Relaxed structures: NdH3O3

One point defect at a time was put into NdH3O3: O vacancy; Nd vacancy. The perfect cell has 28 atoms. Its lattice was held, and the atoms relaxed.

NdH3O3 (P63/m), spin-polarized, relaxed in PBEsol:
{"group": "P6_3/m", "cell": {"a": 6.366, "c": 3.662}, "sites": [["H", "6h", 0.1338, 0.8554, 0.25], ["Nd", "2d", "1/3", "2/3", 0.75], ["O", "6h", 0.0828, 0.3912, 0.25]]}

NdH3O3 (P63/m), spin-polarized, relaxed in r2SCAN:
{"group": "P6_3/m", "cell": {"a": 6.426, "c": 3.715}, "sites": [["H", "6h", 0.1361, 0.2766, 0.25], ["Nd", "2d", "1/3", "2/3", 0.75], ["O", "6h", 0.0831, 0.3928, 0.25]]}

A neutral Nd vacancy in NdH3O3 (P63/m), 28-atom cell, spin-polarized, relaxed in PBEsol:
{"group": "P-6", "cell": {"a": 6.366, "c": 7.324}, "sites": [["H", "3j", 0.4879, 0.4361, 0], ["H", "3k", 0.5217, 0.0533, 0.5], ["H", "6l", 0.2933, 0.1567, 0.1888], ["Nd", "1b", 0, 0, 0.5], ["Nd", "2h", "1/3", "2/3", 0.2493], ["O", "3j", 0.0558, 0.4437, 0], ["O", "3k", 0.0793, 0.4323, 0.5], ["O", "6l", 0.2691, 0.2594, 0.2771]]}
